Orthorhombic ThNpO2Se2 from first principles

ThNpO2Se2 was built from NpOSe (P4/nmm) by replacing 50% of the Np by Th in an ordered pattern.

PBEsol: plane-wave DFT (VASP), gave the structure
MACE-MPA-0: machine-learned potential, relaxed for itself

Computing times, on virtual CPUs of a shared Intel Xeon server
Method | k-points | One run
PBEsol (VASP) | 6×6×6 | 3.3 min on 16 CPUs
r2SCAN (VASP) | 6×6×6 | 8.6 min on 8 CPUs
r2SCAN+SOC (VASP) | 6×6×6 | 15 min on 16 CPUs
TASK (VASP) | 6×6×6 | 9.4 min on 8 CPUs
HSE06 (VASP) | 4×4×4 | 1.9 h on 16 CPUs
MACE-MPA-0 | n/a | under 1 s on 1 CPU
One run is the wall time to compute the 12-atom cell from scratch, at fixed geometry with those k-points, plus any analysis of its bands, orbitals and charges, which differs between methods.

In compounds of U, Np and Pu the orbital moment opposes the spin and is usually the larger, so a spin moment doesn't compare with a measured moment. A false metallic state tends to favour parallel spins. Real UO2, for one, is an antiferromagnet, and NpO2 and PuO2 have no ordered moment. Spin-orbit coupling is strong in a 5f shell, and a method leaves it out unless its name or settings say otherwise. PBEsol: Without a Hubbard U, the 5f levels lie too near the Fermi level, and PBEsol's volumes for magnetic 5f compounds are typically 4 to 5% below the measured ones. Bulk ThNpO2Se2 was computed with parallel spins. At its relaxed geometry under PBEsol, one antiparallel start ends about 65 meV per magnetic atom higher, and no other order was tried.

The crystal is orthorhombic (Imma). Its primitive cell in extended XYZ format, in Å:
12
Lattice="-3.9262 0 -3.9262 -3.9141 0 3.9141 3.9202 6.9487 0.006" pbc="T T T"
O -0.016 0 -0.016
O -3.904 0 0.01
O -1.973 0 1.941
O -1.947 0 -1.947
Se 1.96 4.418 0.003
Se -1.96 4.376 -0.003
Se -3.917 2.531 1.954
Se -3.923 2.572 -1.966
Th -5.88 1.344 -0.009
Th -0.003 5.605 -1.96
Np -1.96 1.228 -0.003
Np 0.003 5.72 1.96

At 0 K, MACE-MPA-0 finds no imaginary vibration in a supercell of 48 atoms. Its PBEsol energy of mixing from NpOSe and ThOSe in the P4/nmm structure is +46 meV/atom.

Method | Formation energy (eV/atom) | Spin moment per atom (μB) | Volume per atom (Å³) | Bulk modulus (GPa)
PBEsol | −2.518 | 0.50 | 17.80 | n/a
MACE-MPA-0 | −2.595 | n/a | 18.53 | 100